Relaxed structures: V5S8

In V5S8, one V atom in 10 (site 2 of 3) was replaced by Mo or Ta. All runs used one cell of 26 atoms, in which the atoms and the lattice relaxed.

Mo substituting for V (site 2 of 3) in V5S8 (C2/m), 1 in 10, spin-polarized, relaxed in r2SCAN (doubtful):
26
Lattice="0 6.7617 0 -5.5486 0 5.7873 5.8614 0 5.7929" pbc="T T T"
V 0 0.039 0
S -1.636 0.009 1.807
S -1.258 3.389 1.962
V 2.931 1.356 2.896
V -2.774 1.899 2.894
V -2.774 4.881 2.894
Mo 2.931 5.379 2.896
S 1.31 0.036 3.849
S 1.764 3.35 3.953
S -1.374 1.705 4.847
S 4.342 1.658 4.797
S -1.289 5.058 4.805
S 4.473 5.106 4.761
V 2.894 6.65 5.5
V -2.821 3.481 5.615
V 0.156 3.321 5.79
V 3.133 3.481 5.966
V -2.581 6.65 6.08
S 1.687 1.705 6.734
S -4.03 1.658 6.783
S -4.16 5.106 6.819
S 1.601 5.058 6.776
S -1.451 3.35 7.627
S -0.997 0.036 7.732
S 1.57 3.389 9.618
S 1.949 0.009 9.774

Mo substituting for V (site 2 of 3) in V5S8 (C2/m), 1 in 10, spin-polarized, relaxed in PBEsol:
26
Lattice="0 6.5302 0 -5.4228 0 5.5688 5.7398 0 5.5849" pbc="T T T"
V 0 0.032 0
S -1.57 0.028 1.795
S -1.122 3.288 1.864
V 2.87 1.305 2.792
V -2.711 1.958 2.784
V -2.711 4.638 2.784
Mo 2.87 5.185 2.792
S 1.243 0.038 3.753
S 1.714 3.22 3.792
S -1.277 1.627 4.607
S 4.307 1.625 4.624
S -1.201 4.901 4.59
S 4.398 4.873 4.636
V -2.709 3.331 5.318
V 2.862 6.443 5.341
V 0.158 3.23 5.577
V 3.026 3.331 5.836
V -2.545 6.443 5.812
S -3.99 1.625 6.53
S 1.594 1.627 6.546
S -4.081 4.873 6.518
S 1.518 4.901 6.563
S -0.926 0.038 7.401
S -1.397 3.22 7.362
S 1.439 3.288 9.289
S 1.887 0.028 9.359

Ta substituting for V (site 2 of 3) in V5S8 (C2/m), 1 in 10, spin-polarized, relaxed in r2SCAN (doubtful: the cells may be in different spin or electronic states, so their differences needn't come from the stated change):
26
Lattice="0 6.9726 0 -5.5141 0 5.896 5.7886 0 5.8663" pbc="T T T"
V 0 0.036 0
S -1.625 0.008 1.865
S -1.223 3.488 2.046
V 2.894 1.544 2.933
V -2.757 1.961 2.948
V -2.757 5.018 2.948
Ta 2.894 5.416 2.933
S 1.333 6.94 3.849
S 1.74 3.444 4.03
S 4.313 1.714 4.903
S -1.329 1.803 4.905
S -1.333 5.183 4.901
S 4.349 5.262 4.904
V -2.862 3.496 5.628
V 2.801 0.028 5.695
V 0.137 3.479 5.881
V -2.526 0.028 6.068
V 3.136 3.496 6.135
S -4.038 1.714 6.859
S 1.604 1.803 6.858
S 1.608 5.183 6.861
S -4.075 5.262 6.858
S -1.465 3.444 7.733
S -1.058 6.94 7.913
S 1.498 3.488 9.717
S 1.9 0.008 9.898

Ta substituting for V (site 2 of 3) in V5S8 (C2/m), 1 in 10, spin-polarized, relaxed in PBEsol:
26
Lattice="0 6.5624 0 -5.4383 0 5.5849 5.7501 0 5.5953" pbc="T T T"
V 0 0.041 0
S -1.566 0.006 1.811
S -1.138 3.282 1.868
V 2.875 1.337 2.798
V -2.719 1.94 2.792
V -2.719 4.63 2.792
Ta 2.875 5.151 2.798
S 1.251 0.026 3.774
S 1.687 3.204 3.803
S -1.253 1.646 4.611
S 4.35 1.66 4.615
S -1.244 4.925 4.612
S 4.395 4.92 4.688
V -2.713 3.29 5.343
V 2.895 0.026 5.376
V 0.156 3.279 5.59
V -2.583 0.026 5.804
V 3.025 3.29 5.837
S -4.083 4.92 6.493
S 1.565 1.646 6.569
S -4.038 1.66 6.565
S 1.556 4.925 6.569
S -0.939 0.026 7.406
S -1.375 3.204 7.377
S 1.45 3.282 9.312
S 1.877 0.006 9.369
